Relaxed structures: In3GaAl4As8

One point defect at a time was put into In3GaAl4As8: Al vacancy (site 1 of 4); In-on-Al antisite (site 2 of 4); As vacancy (site 8 of 8). The perfect cell has 32 atoms. Its lattice was held, and the atoms relaxed.

In3GaAl4As8 (Pm), relaxed in r2SCAN:
{"group": "Pm", "cell": {"a": 8.246, "b": 4.122, "c": 12.379, "beta": 109.42}, "sites": [["Al", "1a", 0.6879, 0, 0.8753], ["Al", "1b", 0.0552, 0.5, 0.1202], ["Al", "1b", 0.3202, 0.5, 0.6294], ["Al", "1b", 0.8089, 0.5, 0.6296], ["As", "1a", 0.2618, 0, 0.513], ["As", "1a", 0.5132, 0, 0.0024], ["As", "1a", 0.751, 0, 0.5132], ["As", "1a", 0.9889, 0, 0.003], ["As", "1b", 0.1189, 0.5, 0.7383], ["As", "1b", 0.3662, 0.5, 0.2321], ["As", "1b", 0.6272, 0.5, 0.7551], ["As", "1b", 0.8719, 0.5, 0.2424], ["Ga", "1b", 0.5663, 0.5, 0.1207], ["In", "1a", 0.1873, 0, 0.8751], ["In", "1a", 0.4354, 0, 0.3702], ["In", "1a", 0.9396, 0, 0.3801]]}

In3GaAl4As8 (Pm), relaxed in PBEsol:
{"group": "Pm", "cell": {"a": 8.235, "b": 4.118, "c": 12.338, "beta": 109.46}, "sites": [["Al", "1a", 0.0555, 0, 0.1204], ["Al", "1a", 0.3202, 0, 0.6292], ["Al", "1a", 0.8086, 0, 0.6295], ["Al", "1b", 0.6878, 0.5, 0.8752], ["As", "1a", 0.119, 0, 0.7384], ["As", "1a", 0.3667, 0, 0.2323], ["As", "1a", 0.6271, 0, 0.7552], ["As", "1a", 0.8719, 0, 0.2428], ["As", "1b", 0.2617, 0.5, 0.5125], ["As", "1b", 0.513, 0.5, 0.0026], ["As", "1b", 0.7507, 0.5, 0.5129], ["As", "1b", 0.9893, 0.5, 0.003], ["Ga", "1a", 0.5664, 0, 0.1208], ["In", "1b", 0.1874, 0.5, 0.8751], ["In", "1b", 0.4353, 0.5, 0.37], ["In", "1b", 0.9396, 0.5, 0.3802]]}

A neutral Al vacancy (site 1 of 4) in In3GaAl4As8 (Pm), 32-atom cell, spin-polarized, relaxed in r2SCAN:
31
Lattice="0 8.2444 0 8.2459 -4.1222 0.0023 -4.1261 0 -11.676" pbc="T T T"
Al -2.06 -0.026 -10.229
Al -2.06 4.148 -10.229
In 2.036 0.092 -10.115
In 2.036 4.03 -10.115
As -2.212 2.061 -8.906
As -2.07 6.183 -8.811
As 2.058 -2.061 -8.633
As 1.862 2.061 -8.362
Al 4.121 2.061 -7.353
Al 4.142 -2.061 -7.308
Al -0.036 6.183 -7.337
As 0.029 0.076 -6.127
As 0.029 4.046 -6.127
As 4.199 0.008 -5.968
As 4.199 4.114 -5.968
In 2.041 -0.005 -4.463
In 2.041 4.127 -4.463
In 6.289 -0.018 -4.391
In 6.289 4.14 -4.391
As 2.05 2.061 -2.819
As 6.21 2.061 -2.752
As 2.073 6.183 -2.815
As 6.205 -2.061 -2.733
Ga 4.105 -2.061 -1.404
Al 0.024 2.061 -1.377
Ga 4.093 2.061 -1.43
Al 0.038 6.183 -1.405
As 0.068 -0.016 -0.005
As 4.052 0.008 -0.02
As 0.068 4.138 -0.005
As 4.052 4.114 -0.02

A neutral Al vacancy (site 1 of 4) in In3GaAl4As8 (Pm), 32-atom cell, spin-polarized, relaxed in PBEsol:
31
Lattice="0 8.236 0 8.2347 -4.118 0.0026 -4.1211 0 -11.6348" pbc="T T T"
As -4.056 -0.013 -11.608
As -4.056 4.131 -11.608
Al -2.063 0.044 -10.13
In 2.009 0.098 -10.076
In 2.009 4.02 -10.076
Al -2.063 4.074 -10.13
As -2.067 6.177 -8.789
As -1.953 2.059 -8.692
As 2.048 -2.059 -8.587
As 1.788 2.059 -8.278
Al 4.203 -2.059 -7.349
Al 4.112 2.059 -7.338
Al -0.054 6.177 -7.269
As 0.021 0.184 -6.201
As 0.021 3.934 -6.201
As 4.18 -0.002 -5.962
As 4.18 4.12 -5.962
In 2.001 0.002 -4.472
In 2.001 4.116 -4.472
In 6.295 -0.023 -4.403
In 6.295 4.141 -4.403
As 2.037 2.059 -2.82
As 6.217 2.059 -2.769
As 2.052 6.177 -2.831
As 6.192 -2.059 -2.737
Ga 4.086 -2.059 -1.409
Al 0.014 2.059 -1.357
Ga 4.093 2.059 -1.441
Al 0.041 6.177 -1.382
As 4.023 0.012 -0.023
As 4.023 4.106 -0.023

A neutral In-on-Al antisite (site 2 of 4) in In3GaAl4As8 (Pm), 32-atom cell, relaxed in r2SCAN:
32
Lattice="0 8.2444 0 8.2459 -4.1222 0.0023 -4.1261 0 -11.676" pbc="T T T"
In -2.066 0 -10.208
In 2.091 0 -10.209
Al -2.067 4.122 -10.218
In 2.03 4.122 -10.221
As -2.062 2.162 -8.726
As -2.062 6.083 -8.726
As 2.06 -2.066 -8.623
As 2.06 2.066 -8.623
Al 4.146 -2.048 -7.324
Al 4.146 2.048 -7.324
Al -0.025 2.081 -7.324
Al -0.025 6.163 -7.324
As -0.032 0 -6.003
As 4.128 0 -5.966
As -0.018 4.122 -5.952
As 4.164 4.122 -5.992
In 2.042 0 -4.41
In 2.084 4.122 -4.41
In 6.196 4.122 -4.351
In 6.166 0 -4.344
As 6.184 -2.063 -2.75
As 2.056 2.061 -2.814
As 6.184 2.063 -2.75
As 2.056 6.183 -2.814
Ga 4.097 -2.074 -1.434
Al 0.02 2.079 -1.428
Ga 4.097 2.074 -1.434
Al 0.02 6.166 -1.428
As -0.008 0 -0.121
As 4.136 0 -0.106
As 0.114 4.122 -0.038
As 4.01 4.122 -0.036

A neutral In-on-Al antisite (site 2 of 4) in In3GaAl4As8 (Pm), 32-atom cell, relaxed in PBEsol:
32
Lattice="0 8.236 0 8.2347 -4.118 0.0026 -4.1211 0 -11.6348" pbc="T T T"
In -2.064 0 -10.172
In 2.087 0 -10.172
Al -2.063 4.118 -10.183
In 2.026 4.118 -10.186
As -2.059 2.157 -8.696
As -2.059 6.079 -8.696
As 2.057 -2.064 -8.595
As 2.057 2.064 -8.595
Al 4.142 -2.047 -7.297
Al 4.142 2.047 -7.297
Al -0.026 2.079 -7.296
Al -0.026 6.157 -7.296
As -0.032 0 -5.978
As 4.16 4.118 -5.966
As 4.122 0 -5.942
As -0.019 4.118 -5.925
In 2.039 0 -4.394
In 2.082 4.118 -4.395
In 6.156 0 -4.327
In 6.188 4.118 -4.334
As 2.055 2.059 -2.807
As 2.055 6.177 -2.807
As 6.172 -2.061 -2.742
As 6.172 2.061 -2.742
Ga 4.091 -2.071 -1.429
Al 0.019 2.078 -1.425
Ga 4.091 2.071 -1.429
Al 0.019 6.158 -1.425
As -0.009 0 -0.119
As 4.131 0 -0.105
As 0.111 4.118 -0.037
As 4.007 4.118 -0.04

A neutral As vacancy (site 8 of 8) in In3GaAl4As8 (Pm), 32-atom cell, relaxed in r2SCAN:
31
Lattice="0 8.2444 0 8.2459 -4.1222 0.0023 -4.1261 0 -11.676" pbc="T T T"
In 2.147 0.028 -10.265
In 2.147 4.094 -10.265
Al -2.092 -0.032 -10.205
Al -2.092 4.154 -10.205
As -2.09 2.061 -8.821
As -2.144 6.183 -8.754
As 2.061 -2.061 -8.694
As 2.04 2.061 -8.639
Al -0.07 6.183 -7.372
Al 4.125 -2.061 -7.326
Al -0.054 2.061 -7.328
Al 4.052 2.061 -7.214
As -0.018 -0.018 -5.985
As -0.018 4.14 -5.985
As 3.954 -0.059 -5.886
As 3.954 4.181 -5.886
In 6.115 0.016 -4.438
In 6.115 4.106 -4.438
In 1.882 -0.373 -4.086
In 1.882 4.495 -4.086
As 2.1 2.061 -2.945
As 6.302 -2.061 -2.796
As 6.203 2.061 -2.797
Al 0.169 6.183 -1.702
Ga 4.081 2.061 -1.502
Al 0.172 2.061 -1.442
Ga 4.526 -2.061 -1.165
As 0.177 -0.061 -0.155
As 0.177 4.184 -0.155
As 4.031 0.026 -0.031
As 4.031 4.096 -0.031

A neutral As vacancy (site 8 of 8) in In3GaAl4As8 (Pm), 32-atom cell, relaxed in PBEsol:
31
Lattice="0 8.236 0 8.2347 -4.118 0.0026 -4.1211 0 -11.6348" pbc="T T T"
Al -2.096 -0.034 -10.163
In 2.149 0.029 -10.243
In 2.149 4.089 -10.243
Al -2.096 4.152 -10.163
As -2.088 2.059 -8.783
As 2.061 -2.059 -8.675
As -2.154 6.177 -8.706
As 2.035 2.059 -8.616
Al 4.117 -2.059 -7.295
Al -0.052 2.059 -7.297
Al -0.067 6.177 -7.348
Al 4.033 2.059 -7.169
As -0.01 -0.022 -5.953
As -0.01 4.14 -5.953
As 3.923 -0.066 -5.843
As 3.923 4.184 -5.843
In 6.101 0.02 -4.424
In 6.101 4.098 -4.424
In 1.865 -0.388 -4.045
In 1.865 4.506 -4.045
As 2.106 2.059 -2.952
As 6.306 -2.059 -2.799
As 6.206 2.059 -2.787
Al 0.221 6.177 -1.749
Ga 4.08 2.059 -1.496
Al 0.183 2.059 -1.435
Ga 4.517 -2.059 -1.175
As 0.18 -0.074 -0.17
As 0.18 4.192 -0.17
As 4.022 0.028 -0.031
As 4.022 4.09 -0.031
